Relaxed structures: Sc2Si2O7

In Sc2Si2O7, one Si atom in 8 was replaced by Ti, Ru or Ir. All runs used one cell of 44 atoms, in which the atoms and the lattice relaxed.

Sc2Si2O7 (C2/m), relaxed in r2SCAN+D3(BJ):
{"group": "C2/m", "cell": {"a": 6.499, "b": 8.468, "c": 4.677, "beta": 102.72}, "sites": [["O", "2c", 0, 0, 0.5], ["O", "4i", 0.1058, 0.5, 0.2789], ["O", "8j", 0.2365, 0.158, 0.2138], ["Sc", "4g", 0, 0.3092, 0], ["Si", "4i", 0.2245, 0, 0.4086]]}

Ti substituting for Si in Sc2Si2O7 (C2/m), 1 in 8, relaxed in HSE06:
44
Lattice="4.2687 -4.2798 -4.6393 -4.2687 -4.2798 4.6393 -4.4061 0 -9.2703" pbc="T T T"
O -0.636 -4.28 -11.632
Si -2.193 -4.28 -11.221
O -2.476 -5.613 -10.334
O -2.476 -2.947 -10.334
O -3.042 -7.045 -8.388
O -3.042 -1.514 -8.388
O 0.12 -5.623 -8.272
O 0.12 -2.937 -8.272
O -4.024 -4.28 -7.962
O 2.469 -4.28 -7.902
Si -0.15 -4.28 -7.371
O -1.701 -4.28 -6.959
Si -3.246 -4.28 -6.518
Si 3.25 -4.28 -6.478
O -5.808 -4.28 -5.942
O 0.62 -4.28 -5.932
O -3.493 -5.623 -5.607
O -3.493 -2.936 -5.607
Sc -5.438 -5.955 -4.697
Sc -5.438 -2.605 -4.697
Sc 1.033 -5.899 -4.636
Sc 1.033 -2.661 -4.636
Sc -2.202 -6.935 -4.547
Sc -2.202 -1.625 -4.547
O -0.889 -5.623 -3.632
O -0.889 -2.936 -3.632
O 1.424 -4.28 -3.371
O -5.228 -4.28 -3.248
Ti -7.436 -4.28 -2.778
Si -1.207 -4.28 -2.764
O -2.798 -4.28 -2.462
Si -4.305 -4.28 -1.871
O -0.473 -4.28 -1.311
O -6.814 -4.28 -1.083
O -1.302 -7.217 -0.955
O -4.516 -5.621 -0.965
O -4.516 -2.939 -0.965
O -1.302 -1.343 -0.955
Sc -0.016 -5.867 -0.025
Sc -0.016 -2.692 -0.025
O -1.949 -5.615 0.986
O -1.949 -2.945 0.986
Si -2.2 -4.28 1.895
O -3.736 -4.28 2.38

Ti substituting for Si in Sc2Si2O7 (C2/m), 1 in 8, relaxed in PBEsol:
44
Lattice="4.2556 -4.2665 -4.6433 -4.2556 -4.2665 4.6433 -4.4053 0 -9.2899" pbc="T T T"
O -0.647 -4.266 -11.653
Si -2.215 -4.266 -11.241
O -2.488 -5.611 -10.352
O -2.488 -2.922 -10.352
O -3.039 -7.007 -8.396
O -3.039 -1.526 -8.396
O 0.12 -5.619 -8.289
O 0.12 -2.914 -8.289
O -4.042 -4.266 -7.985
O 2.442 -4.266 -7.922
Si -0.145 -4.266 -7.384
O -1.705 -4.266 -6.979
Si -3.259 -4.266 -6.533
Si 3.226 -4.266 -6.489
O -5.784 -4.266 -5.949
O 0.625 -4.266 -5.934
O -3.495 -5.619 -5.616
O -3.495 -2.914 -5.616
Sc -5.43 -5.94 -4.705
Sc -5.43 -2.593 -4.705
Sc -2.2 -6.906 -4.561
Sc 1.027 -5.887 -4.645
Sc 1.027 -2.646 -4.645
Sc -2.2 -1.627 -4.561
O -0.879 -5.62 -3.64
O -0.879 -2.913 -3.64
O 1.404 -4.266 -3.383
O -5.226 -4.266 -3.272
Ti -7.417 -4.266 -2.786
Si -1.192 -4.266 -2.768
O -2.79 -4.266 -2.47
Si -4.307 -4.266 -1.882
O -0.454 -4.266 -1.307
O -6.787 -4.266 -1.088
O -1.31 -7.181 -0.958
O -4.517 -5.617 -0.972
O -4.517 -2.916 -0.972
O -1.31 -1.352 -0.958
Sc -0.017 -5.856 -0.023
Sc -0.017 -2.677 -0.023
O -1.939 -5.611 0.983
O -1.939 -2.922 0.983
Si -2.18 -4.266 1.898
O -3.724 -4.266 2.385

Ti substituting for Si in Sc2Si2O7 (C2/m), 1 in 8, relaxed in r2SCAN:
44
Lattice="4.2801 -4.2725 -4.6385 -4.2801 -4.2725 4.6385 -4.4241 0 -9.2743" pbc="T T T"
O -0.646 -4.272 -11.638
Si -2.206 -4.272 -11.23
O -2.494 -5.607 -10.345
O -2.494 -2.938 -10.345
O -3.048 -7.019 -8.382
O -3.048 -1.526 -8.382
O 0.121 -5.617 -8.269
O 0.121 -2.928 -8.269
O -4.039 -4.272 -7.967
O 2.478 -4.272 -7.905
Si -0.155 -4.272 -7.369
O -1.709 -4.272 -6.966
Si -3.256 -4.272 -6.527
Si 3.259 -4.272 -6.481
O -5.832 -4.272 -5.943
O 0.616 -4.272 -5.931
O -3.507 -5.615 -5.614
O -3.507 -2.93 -5.614
Sc -5.455 -5.949 -4.701
Sc -5.455 -2.596 -4.701
Sc 1.034 -5.894 -4.638
Sc 1.034 -2.651 -4.638
Sc -2.21 -6.916 -4.548
Sc -2.21 -1.629 -4.548
O -0.886 -5.617 -3.628
O -0.886 -2.928 -3.628
O 1.428 -4.272 -3.376
O -5.244 -4.272 -3.255
Ti -7.46 -4.272 -2.777
Si -1.212 -4.272 -2.761
O -2.806 -4.272 -2.471
Si -4.316 -4.272 -1.882
O -0.479 -4.272 -1.308
O -6.841 -4.272 -1.078
O -1.312 -7.201 -0.96
O -4.535 -5.613 -0.974
O -4.535 -2.932 -0.974
O -1.312 -1.344 -0.96
Sc -0.018 -5.862 -0.023
Sc -0.018 -2.683 -0.023
O -1.954 -5.607 0.991
O -1.954 -2.937 0.991
Si -2.209 -4.272 1.901
O -3.747 -4.272 2.384

Ti substituting for Si in Sc2Si2O7 (C2/m), 1 in 8, relaxed in r2SCAN+D3(BJ):
44
Lattice="4.2673 -4.2562 -4.6248 -4.2673 -4.2562 4.6248 -4.422 0 -9.2571" pbc="T T T"
O -0.655 -4.256 -11.613
Si -2.214 -4.256 -11.209
O -2.501 -5.59 -10.327
O -2.501 -2.922 -10.327
O -3.045 -6.985 -8.358
O -3.045 -1.527 -8.358
O 0.118 -5.6 -8.247
O 0.118 -2.913 -8.247
O -4.04 -4.256 -7.954
O 2.466 -4.256 -7.888
Si -0.158 -4.256 -7.351
O -1.711 -4.256 -6.954
Si -3.256 -4.256 -6.518
Si 3.244 -4.256 -6.467
O -5.823 -4.256 -5.93
O 0.61 -4.256 -5.915
O -3.505 -5.598 -5.606
O -3.505 -2.915 -5.606
Sc -5.446 -5.93 -4.695
Sc -5.446 -2.582 -4.695
Sc 1.028 -5.875 -4.627
Sc 1.028 -2.637 -4.627
Sc -2.208 -6.885 -4.54
Sc -2.208 -1.627 -4.54
O -0.883 -5.6 -3.617
O -0.883 -2.913 -3.617
O 1.421 -4.256 -3.37
O -5.237 -4.256 -3.256
Ti -7.443 -4.256 -2.774
Si -1.208 -4.256 -2.754
O -2.803 -4.256 -2.474
Si -4.31 -4.256 -1.886
O -0.481 -4.256 -1.301
O -6.828 -4.256 -1.078
O -1.313 -7.17 -0.962
O -4.529 -5.595 -0.98
O -4.529 -2.917 -0.98
O -1.313 -1.343 -0.962
Sc -0.018 -5.843 -0.023
Sc -0.018 -2.669 -0.023
O -1.947 -5.59 0.99
O -1.947 -2.922 0.99
Si -2.2 -4.256 1.898
O -3.736 -4.256 2.379

Ru substituting for Si in Sc2Si2O7 (C2/m), 1 in 8, relaxed in HSE06:
44
Lattice="4.3368 -4.2831 -4.6523 -4.3457 -4.2313 4.5964 -4.4318 -0.0652 -9.1949" pbc="T T T"
Si -1.909 -4.131 -11.324
O -1.524 -5.508 -10.634
O -2.478 -3.05 -10.224
O -2.901 -6.87 -8.615
O -3.127 -1.47 -8.396
O 0.249 -5.736 -8.189
O 0.135 -3.021 -8.21
O -4.113 -4.36 -7.879
O 2.538 -4.329 -7.876
O -4.94 -7.669 -7.425
Si -0.141 -4.386 -7.355
O -1.719 -4.451 -7.061
Si -3.222 -4.362 -6.508
Si 3.24 -4.267 -6.412
O 0.553 -4.354 -5.883
O -5.885 -4.337 -5.898
O -2.757 -8.516 -5.755
O -3.519 -5.658 -5.563
O -3.382 -3.021 -5.594
Sc -5.315 -2.602 -4.779
Sc -5.507 -5.997 -4.681
Sc 1.018 -5.932 -4.585
Sc 0.904 -2.742 -4.593
Sc -2.248 -6.954 -4.539
Sc -2.217 -1.661 -4.51
O -0.917 -5.668 -3.604
O -0.958 -3.01 -3.519
O 1.453 -4.305 -3.342
O -5.295 -4.353 -3.215
Ru -7.383 -4.1 -2.928
Si -1.257 -4.379 -2.667
O -2.859 -4.4 -2.372
Si -4.38 -4.317 -1.833
O -0.514 -4.434 -1.217
O -1.539 -7.176 -0.96
O -4.7 -5.646 -0.944
O -4.613 -2.983 -0.935
O -1.338 -1.358 -0.917
Sc -0.057 -2.77 -0.051
Sc -0.369 -6.014 0.287
O -2.033 -2.977 0.957
O -2.282 -5.577 1.059
Si -2.377 -4.214 1.954
O -3.866 -4.022 2.54

Ru substituting for Si in Sc2Si2O7 (C2/m), 1 in 8, relaxed in PBEsol:
44
Lattice="4.3286 -4.2716 -4.6525 -4.3331 -4.216 4.5971 -4.4308 -0.0622 -9.2049" pbc="T T T"
Si -1.918 -4.118 -11.328
O -1.523 -5.502 -10.632
O -2.494 -3.031 -10.223
O -2.903 -6.817 -8.623
O -3.119 -1.464 -8.409
O 0.256 -5.742 -8.185
O 0.145 -3.002 -8.22
O -4.13 -4.34 -7.894
O 2.523 -4.318 -7.891
O -4.93 -7.623 -7.427
Si -0.132 -4.375 -7.362
O -1.722 -4.437 -7.09
Si -3.228 -4.347 -6.52
Si 3.222 -4.249 -6.416
O -5.859 -4.321 -5.895
O 0.557 -4.342 -5.879
O -2.769 -8.498 -5.76
O -3.515 -5.652 -5.571
O -3.378 -3.001 -5.6
Sc -5.306 -2.6 -4.769
Sc -5.49 -5.985 -4.689
Sc -2.238 -6.932 -4.556
Sc 1.014 -5.919 -4.589
Sc 0.899 -2.729 -4.593
Sc -2.215 -1.662 -4.52
O -0.903 -5.665 -3.611
O -0.947 -2.988 -3.523
O 1.439 -4.299 -3.342
O -5.286 -4.347 -3.233
Ru -7.367 -4.072 -2.938
Si -1.24 -4.367 -2.67
O -2.849 -4.389 -2.379
Si -4.375 -4.305 -1.84
O -0.495 -4.423 -1.211
O -1.549 -7.133 -0.964
O -4.698 -5.641 -0.949
O -4.616 -2.963 -0.939
O -1.345 -1.359 -0.916
Sc -0.062 -2.754 -0.049
Sc -0.37 -5.991 0.279
O -2.017 -2.955 0.952
O -2.279 -5.568 1.063
Si -2.36 -4.195 1.961
O -3.853 -3.984 2.555

Ru substituting for Si in Sc2Si2O7 (C2/m), 1 in 8, relaxed in r2SCAN:
44
Lattice="4.3447 -4.2779 -4.6485 -4.3536 -4.2281 4.5943 -4.4454 -0.0633 -9.1943" pbc="T T T"
Si -1.919 -4.126 -11.319
O -1.513 -5.503 -10.634
O -2.498 -3.051 -10.217
O -2.913 -6.839 -8.621
O -3.131 -1.473 -8.391
O 0.255 -5.739 -8.173
O 0.14 -3.017 -8.203
O -4.131 -4.351 -7.877
O 2.551 -4.325 -7.876
O -4.961 -7.637 -7.412
Si -0.146 -4.384 -7.351
O -1.728 -4.449 -7.08
Si -3.227 -4.359 -6.515
Si 3.247 -4.256 -6.41
O 0.541 -4.35 -5.876
O -5.9 -4.335 -5.895
O -2.79 -8.513 -5.745
O -3.523 -5.656 -5.57
O -3.386 -3.02 -5.597
Sc -5.322 -2.605 -4.771
Sc -5.514 -6 -4.685
Sc 1.016 -5.93 -4.584
Sc 0.901 -2.734 -4.59
Sc -2.251 -6.945 -4.54
Sc -2.222 -1.666 -4.51
O -0.914 -5.666 -3.599
O -0.957 -3.005 -3.511
O 1.459 -4.305 -3.338
O -5.297 -4.35 -3.226
Ru -7.404 -4.085 -2.93
Si -1.26 -4.376 -2.663
O -2.862 -4.399 -2.371
Si -4.387 -4.317 -1.842
O -0.513 -4.433 -1.215
O -1.555 -7.162 -0.966
O -4.718 -5.646 -0.956
O -4.631 -2.983 -0.942
O -1.343 -1.352 -0.918
Sc -0.061 -2.763 -0.047
Sc -0.375 -6.003 0.282
O -2.036 -2.971 0.96
O -2.299 -5.568 1.063
Si -2.386 -4.205 1.961
O -3.872 -3.999 2.554

Ru substituting for Si in Sc2Si2O7 (C2/m), 1 in 8, relaxed in r2SCAN+D3(BJ):
44
Lattice="4.3312 -4.2636 -4.6327 -4.3399 -4.2149 4.5798 -4.4411 -0.0619 -9.1731" pbc="T T T"
Si -1.924 -4.114 -11.29
O -1.512 -5.489 -10.61
O -2.504 -3.043 -10.188
O -2.911 -6.807 -8.599
O -3.13 -1.47 -8.367
O 0.139 -3.003 -8.178
O 0.253 -5.727 -8.145
O -4.132 -4.336 -7.86
O 2.544 -4.31 -7.857
O -4.956 -7.607 -7.395
Si -0.148 -4.37 -7.33
O -1.73 -4.436 -7.072
Si -3.226 -4.346 -6.503
Si 3.234 -4.237 -6.391
O -5.887 -4.321 -5.88
O 0.534 -4.336 -5.857
O -2.793 -8.487 -5.729
O -3.52 -5.642 -5.56
O -3.379 -3.01 -5.584
Sc -5.31 -2.599 -4.757
Sc -5.503 -5.985 -4.676
Sc 1.011 -5.913 -4.572
Sc 0.894 -2.722 -4.575
Sc -2.247 -6.92 -4.529
Sc -2.219 -1.663 -4.5
O -0.91 -5.65 -3.59
O -0.954 -2.99 -3.497
O 1.45 -4.293 -3.327
O -5.287 -4.336 -3.225
Ru -7.389 -4.068 -2.927
Si -1.255 -4.363 -2.656
O -2.856 -4.387 -2.369
Si -4.379 -4.305 -1.843
O -0.51 -4.42 -1.21
O -1.56 -7.131 -0.967
O -4.711 -5.633 -0.961
O -4.624 -2.972 -0.945
O -1.342 -1.347 -0.918
Sc -0.061 -2.75 -0.047
Sc -0.374 -5.982 0.279
O -2.026 -2.958 0.956
O -2.298 -5.55 1.063
Si -2.377 -4.189 1.959
O -3.859 -3.972 2.555

Ir substituting for Si in Sc2Si2O7 (C2/m), 1 in 8, spin-polarized, relaxed in HSE06:
44
Lattice="4.3398 -4.263 -4.6195 -4.335 -4.2694 4.63 -4.4194 0.0139 -9.1883" pbc="T T T"
Si -1.846 -4.487 -11.303
O -1.378 -3.121 -10.655
O -2.433 -5.541 -10.184
O -2.933 -1.74 -8.79
O -3.052 -7.063 -8.216
O 0.144 -5.52 -8.173
O 0.255 -2.796 -8.15
O -4.099 -4.194 -7.841
O 2.543 -4.19 -7.835
O -4.887 -0.961 -7.402
Si -0.129 -4.147 -7.321
O -1.707 -4.064 -7.036
Si -3.206 -4.143 -6.471
Si 3.244 -4.265 -6.374
O -5.863 -4.19 -5.858
O 0.559 -4.165 -5.845
O -2.729 -8.45 -5.674
O -3.371 -5.462 -5.537
O -3.49 -2.824 -5.547
Sc -5.296 -5.979 -4.811
Sc 0.902 -5.795 -4.576
Sc -5.484 -2.551 -4.601
Sc -2.215 -6.855 -4.512
Sc 1.029 -2.605 -4.522
Sc -2.236 -1.522 -4.484
O -0.907 -2.858 -3.55
O -0.937 -5.519 -3.508
O 1.491 -4.247 -3.308
O -5.296 -4.24 -3.175
Ir -7.34 -4.575 -2.928
Si -1.254 -4.167 -2.644
O -2.86 -4.148 -2.361
Si -4.368 -4.209 -1.788
O -0.517 -4.14 -1.187
O -1.309 -7.178 -0.865
O -4.603 -5.527 -0.874
O -4.669 -2.859 -0.932
O -1.549 -1.341 -0.936
Sc -0.024 -5.786 0.033
Sc -0.39 -2.558 0.247
O -2.022 -5.544 1.012
O -2.288 -2.941 1.075
Si -2.371 -4.288 1.99
O -3.858 -4.472 2.574

Ir substituting for Si in Sc2Si2O7 (C2/m), 1 in 8, spin-polarized, relaxed in PBEsol:
44
Lattice="4.3252 -4.2496 -4.6118 -4.3288 -4.2654 4.623 -4.4199 0.0103 -9.1841" pbc="T T T"
Si -1.864 -4.478 -11.287
O -1.384 -3.108 -10.628
O -2.461 -5.542 -10.168
O -2.94 -1.774 -8.77
O -3.048 -7.021 -8.18
O 0.143 -5.51 -8.176
O 0.26 -2.764 -8.133
O -4.124 -4.19 -7.842
O 2.52 -4.179 -7.843
O -4.889 -0.982 -7.401
Si -0.127 -4.132 -7.317
O -1.717 -4.044 -7.048
Si -3.219 -4.136 -6.471
Si 3.219 -4.263 -6.371
O -5.853 -4.188 -5.841
O 0.559 -4.153 -5.831
O -2.742 -8.424 -5.686
O -3.375 -5.464 -5.534
O -3.501 -2.814 -5.537
Sc -5.294 -5.962 -4.788
Sc 0.888 -5.784 -4.567
Sc -5.477 -2.542 -4.596
Sc -2.218 -6.835 -4.516
Sc 1.023 -2.592 -4.519
Sc -2.235 -1.521 -4.505
O -0.902 -2.837 -3.559
O -0.936 -5.519 -3.508
O 1.467 -4.227 -3.3
O -5.292 -4.228 -3.193
Ir -7.337 -4.579 -2.947
Si -1.246 -4.154 -2.646
O -2.858 -4.133 -2.37
Si -4.371 -4.198 -1.793
O -0.508 -4.132 -1.181
O -1.317 -7.164 -0.861
O -4.607 -5.525 -0.877
O -4.672 -2.838 -0.938
O -1.566 -1.362 -0.942
Sc -0.03 -5.784 0.038
Sc -0.401 -2.561 0.238
O -2.007 -5.55 1.005
O -2.295 -2.931 1.078
Si -2.36 -4.29 1.992
O -3.853 -4.505 2.58

Ir substituting for Si in Sc2Si2O7 (C2/m), 1 in 8, spin-polarized, relaxed in r2SCAN:
44
Lattice="4.3463 -4.2605 -4.6128 -4.3432 -4.2676 4.6222 -4.4333 0.0118 -9.1799" pbc="T T T"
Si -1.858 -4.484 -11.288
O -1.369 -3.12 -10.643
O -2.454 -5.535 -10.169
O -2.945 -1.767 -8.782
O -3.053 -7.041 -8.185
O 0.146 -5.514 -8.162
O 0.261 -2.784 -8.129
O -4.118 -4.194 -7.833
O 2.554 -4.187 -7.833
O -4.91 -0.982 -7.39
Si -0.135 -4.14 -7.312
O -1.717 -4.055 -7.045
Si -3.214 -4.139 -6.472
Si 3.25 -4.271 -6.37
O -5.883 -4.187 -5.849
O 0.548 -4.162 -5.834
O -2.757 -8.44 -5.671
O -3.378 -5.456 -5.534
O -3.5 -2.821 -5.547
Sc -5.305 -5.971 -4.797
Sc 0.896 -5.796 -4.57
Sc -5.494 -2.543 -4.598
Sc -2.221 -6.846 -4.513
Sc 1.028 -2.599 -4.518
Sc -2.241 -1.523 -4.488
O -0.938 -5.519 -3.501
O -0.906 -2.853 -3.548
O 1.493 -4.24 -3.3
O -5.301 -4.238 -3.185
Ir -7.365 -4.583 -2.936
Si -1.259 -4.163 -2.643
O -2.865 -4.142 -2.365
Si -4.376 -4.204 -1.798
O -0.519 -4.139 -1.187
O -1.312 -7.182 -0.866
O -4.618 -5.521 -0.882
O -4.686 -2.852 -0.946
O -1.566 -1.349 -0.945
Sc -0.026 -5.79 0.037
Sc -0.398 -2.563 0.239
O -2.022 -5.546 1.013
O -2.305 -2.944 1.077
Si -2.379 -4.293 1.993
O -3.865 -4.495 2.581

Ir substituting for Si in Sc2Si2O7 (C2/m), 1 in 8, spin-polarized, relaxed in r2SCAN+D3(BJ):
44
Lattice="4.3333 -4.2472 -4.5966 -4.3301 -4.2532 4.6051 -4.4293 0.0111 -9.1555" pbc="T T T"
Si -1.862 -4.468 -11.256
O -1.363 -3.108 -10.616
O -2.46 -5.515 -10.137
Sc -4.454 -5.765 -9.117
O -2.943 -1.774 -8.758
O -3.051 -7.013 -8.153
O 0.145 -5.498 -8.136
O 0.262 -2.768 -8.099
O -4.12 -4.182 -7.813
O 2.547 -4.173 -7.813
O -4.907 -0.985 -7.373
Si -0.137 -4.125 -7.29
O -1.719 -4.036 -7.036
Si -3.212 -4.123 -6.459
Si 3.236 -4.262 -6.35
O -5.872 -4.172 -5.831
O 0.541 -4.148 -5.813
O -2.759 -8.413 -5.658
O -3.37 -5.436 -5.52
O -3.498 -2.806 -5.536
Sc -5.292 -5.949 -4.782
Sc 0.889 -5.78 -4.554
Sc -5.484 -2.529 -4.586
Sc -2.217 -6.821 -4.504
Sc 1.024 -2.588 -4.505
Sc -2.237 -1.521 -4.478
O -0.936 -5.506 -3.487
O -0.903 -2.841 -3.538
O 1.484 -4.223 -3.288
O -5.29 -4.226 -3.185
Ir -7.351 -4.573 -2.936
Si -1.254 -4.15 -2.635
O -2.859 -4.126 -2.365
Si -4.368 -4.189 -1.8
O -0.517 -4.127 -1.183
O -4.68 -2.837 -0.954
O -1.309 -7.16 -0.865
O -4.609 -5.504 -0.885
O -1.572 -1.353 -0.948
Sc -0.399 -2.556 0.235
O -2.012 -5.532 1.009
O -2.306 -2.935 1.076
Si -2.371 -4.282 1.989
O -3.853 -4.497 2.579
